Relaxed structures: K2TaSnO6

In K2TaSnO6, one Sn atom in 4 was replaced by Ge, In or Sb. All runs used one cell of 40 atoms, in which the atoms and the lattice relaxed.

K2TaSnO6 (Fm-3m), relaxed in HISS:
{"group": "Fm-3m", "cell": {"a": 8.026}, "sites": [["K", "8c", 0.25, 0.25, 0.25], ["O", "24e", 0, 0, 0.2544], ["Sn", "4a", 0, 0, 0], ["Ta", "4b", 0, 0, 0.5]]}

K2TaSnO6 (Fm-3m), relaxed in HSE06:
{"group": "Fm-3m", "cell": {"a": 8.071}, "sites": [["K", "8c", 0.25, 0.25, 0.25], ["O", "24e", 0, 0, 0.2548], ["Sn", "4a", 0, 0, 0], ["Ta", "4b", 0, 0, 0.5]]}

Ge substituting for Sn in K2TaSnO6 (Fm-3m), 1 in 4, relaxed in r2SCAN:
{"group": "Pm-3m", "cell": {"a": 8.012}, "sites": [["Ge", "1a", 0, 0, 0], ["K", "8g", 0.2486, 0.2486, 0.2486], ["O", "6e", 0, 0, 0.2426], ["O", "6f", 0.254, 0.5, 0.5], ["O", "12h", 0, 0.2442, 0.5], ["Sn", "3c", 0, 0.5, 0.5], ["Ta", "1b", 0.5, 0.5, 0.5], ["Ta", "3d", 0, 0, 0.5]]}

Ge substituting for Sn in K2TaSnO6 (Fm-3m), 1 in 4, relaxed in PBEsol:
{"group": "Pm-3m", "cell": {"a": 8.01}, "sites": [["Ge", "1a", 0, 0, 0], ["K", "8g", 0.2485, 0.2485, 0.2485], ["O", "6e", 0, 0, 0.2435], ["O", "6f", 0.2544, 0.5, 0.5], ["O", "12h", 0, 0.2439, 0.5], ["Sn", "3c", 0, 0.5, 0.5], ["Ta", "1b", 0.5, 0.5, 0.5], ["Ta", "3d", 0, 0, 0.5]]}

Ge substituting for Sn in K2TaSnO6 (Fm-3m), 1 in 4, relaxed in HISS:
{"group": "Pm-3m", "cell": {"a": 7.96}, "sites": [["Ge", "1a", 0, 0, 0], ["K", "8g", 0.2492, 0.2492, 0.2492], ["O", "6e", 0, 0, 0.2418], ["O", "6f", 0.2536, 0.5, 0.5], ["O", "12h", 0, 0.2443, 0.5], ["Sn", "3c", 0, 0.5, 0.5], ["Ta", "1b", 0.5, 0.5, 0.5], ["Ta", "3d", 0, 0, 0.5]]}

Ge substituting for Sn in K2TaSnO6 (Fm-3m), 1 in 4, relaxed in HSE06:
{"group": "Pm-3m", "cell": {"a": 8.005}, "sites": [["Ge", "1a", 0, 0, 0], ["K", "8g", 0.249, 0.249, 0.249], ["O", "6e", 0, 0, 0.2424], ["O", "6f", 0.254, 0.5, 0.5], ["O", "12h", 0, 0.2439, 0.5], ["Sn", "3c", 0, 0.5, 0.5], ["Ta", "1b", 0.5, 0.5, 0.5], ["Ta", "3d", 0, 0, 0.5]]}

In substituting for Sn in K2TaSnO6 (Fm-3m), 1 in 4, relaxed in r2SCAN:
{"group": "Pm-3m", "cell": {"a": 8.118}, "sites": [["In", "1a", 0, 0, 0], ["K", "8g", 0.2489, 0.2489, 0.2489], ["O", "6e", 0, 0, 0.2613], ["O", "6f", 0.2552, 0.5, 0.5], ["O", "12h", 0, 0.2462, 0.5], ["Sn", "3c", 0, 0.5, 0.5], ["Ta", "1b", 0.5, 0.5, 0.5], ["Ta", "3d", 0, 0, 0.5]]}

In substituting for Sn in K2TaSnO6 (Fm-3m), 1 in 4, relaxed in PBEsol:
{"group": "Pm-3m", "cell": {"a": 8.114}, "sites": [["In", "1a", 0, 0, 0], ["K", "8g", 0.2488, 0.2488, 0.2488], ["O", "6e", 0, 0, 0.2612], ["O", "6f", 0.2555, 0.5, 0.5], ["O", "12h", 0, 0.2457, 0.5], ["Sn", "3c", 0, 0.5, 0.5], ["Ta", "1b", 0.5, 0.5, 0.5], ["Ta", "3d", 0, 0, 0.5]]}

In substituting for Sn in K2TaSnO6 (Fm-3m), 1 in 4, relaxed in HISS:
{"group": "Pm-3m", "cell": {"a": 8.07}, "sites": [["In", "1a", 0, 0, 0], ["K", "8g", 0.2501, 0.2501, 0.2501], ["O", "6e", 0, 0, 0.2615], ["O", "6f", 0.2548, 0.5, 0.5], ["O", "12h", 0, 0.2465, 0.5], ["Sn", "3c", 0, 0.5, 0.5], ["Ta", "1b", 0.5, 0.5, 0.5], ["Ta", "3d", 0, 0, 0.5]]}

In substituting for Sn in K2TaSnO6 (Fm-3m), 1 in 4, relaxed in HSE06:
{"group": "Pm-3m", "cell": {"a": 8.115}, "sites": [["In", "1a", 0, 0, 0], ["K", "8g", 0.2497, 0.2497, 0.2497], ["O", "6e", 0, 0, 0.2618], ["O", "6f", 0.2553, 0.5, 0.5], ["O", "12h", 0, 0.2461, 0.5], ["Sn", "3c", 0, 0.5, 0.5], ["Ta", "1b", 0.5, 0.5, 0.5], ["Ta", "3d", 0, 0, 0.5]]}

Sb substituting for Sn in K2TaSnO6 (Fm-3m), 1 in 4, relaxed in r2SCAN:
{"group": "Pm-3m", "cell": {"a": 8.047}, "sites": [["K", "8g", 0.2504, 0.2504, 0.2504], ["O", "6e", 0, 0, 0.2479], ["O", "6f", 0.2544, 0.5, 0.5], ["O", "12h", 0, 0.2442, 0.5], ["Sb", "1a", 0, 0, 0], ["Sn", "3c", 0, 0.5, 0.5], ["Ta", "1b", 0.5, 0.5, 0.5], ["Ta", "3d", 0, 0, 0.5]]}

Sb substituting for Sn in K2TaSnO6 (Fm-3m), 1 in 4, relaxed in PBEsol:
{"group": "Pm-3m", "cell": {"a": 8.046}, "sites": [["K", "8g", 0.2505, 0.2505, 0.2505], ["O", "6e", 0, 0, 0.2486], ["O", "6f", 0.2548, 0.5, 0.5], ["O", "12h", 0, 0.2439, 0.5], ["Sb", "1a", 0, 0, 0], ["Sn", "3c", 0, 0.5, 0.5], ["Ta", "1b", 0.5, 0.5, 0.5], ["Ta", "3d", 0, 0, 0.5]]}

Sb substituting for Sn in K2TaSnO6 (Fm-3m), 1 in 4, relaxed in HISS:
{"group": "Pm-3m", "cell": {"a": 7.993}, "sites": [["K", "8g", 0.2491, 0.2491, 0.2491], ["O", "6e", 0, 0, 0.2477], ["O", "6f", 0.254, 0.5, 0.5], ["O", "12h", 0, 0.2446, 0.5], ["Sb", "1a", 0, 0, 0], ["Sn", "3c", 0, 0.5, 0.5], ["Ta", "1b", 0.5, 0.5, 0.5], ["Ta", "3d", 0, 0, 0.5]]}

Sb substituting for Sn in K2TaSnO6 (Fm-3m), 1 in 4, relaxed in HSE06:
{"group": "Pm-3m", "cell": {"a": 8.039}, "sites": [["K", "8g", 0.2495, 0.2495, 0.2495], ["O", "6e", 0, 0, 0.248], ["O", "6f", 0.2544, 0.5, 0.5], ["O", "12h", 0, 0.2442, 0.5], ["Sb", "1a", 0, 0, 0], ["Sn", "3c", 0, 0.5, 0.5], ["Ta", "1b", 0.5, 0.5, 0.5], ["Ta", "3d", 0, 0, 0.5]]}
